Relaxed structures: CdMnO2

Biaxial strain was applied to CdMnO2 in the (0001) plane. Positive strain is tensile. Indices refer to the conventional cell of the ordered crystal (R-3m). The atoms and the rest of the lattice relaxed, so that the only stress is the imposed one.

CdMnO2 (R-3m), -2.4% biaxial strain in the (0001) plane, spin-polarized, relaxed in PBE (GPAW):
{"group": "R-3m", "cell": {"a": 3.186, "c": 16.466}, "sites": [["Cd", "3b", 0, 0, 0.5], ["Mn", "3a", 0, 0, 0], ["O", "6c", 0, 0, 0.2589]]}

CdMnO2 (R-3m), -1.2% biaxial strain in the (0001) plane, spin-polarized, relaxed in PBE (GPAW):
{"group": "R-3m", "cell": {"a": 3.225, "c": 16.264}, "sites": [["Cd", "3b", 0, 0, 0.5], ["Mn", "3a", 0, 0, 0], ["O", "6c", 0, 0, 0.2588]]}

CdMnO2 (R-3m), +1.2% biaxial strain in the (0001) plane, spin-polarized, relaxed in PBE (GPAW):
{"group": "R-3m", "cell": {"a": 3.303, "c": 15.863}, "sites": [["Cd", "3b", 0, 0, 0.5], ["Mn", "3a", 0, 0, 0], ["O", "6c", 0, 0, 0.2584]]}

CdMnO2 (R-3m), +2.4% biaxial strain in the (0001) plane, spin-polarized, relaxed in PBE (GPAW):
{"group": "R-3m", "cell": {"a": 3.342, "c": 15.669}, "sites": [["Cd", "3b", 0, 0, 0.5], ["Mn", "3a", 0, 0, 0], ["O", "6c", 0, 0, 0.2583]]}

CdMnO2 (R-3m), +2.4% biaxial strain in the (0001) plane, other dimensions held, spin-polarized, relaxed in PBE (GPAW):
{"group": "R-3m", "cell": {"a": 3.342, "c": 16.064}, "sites": [["Cd", "3b", 0, 0, 0.5], ["Mn", "3a", 0, 0, 0], ["O", "6c", 0, 0, 0.2584]]}
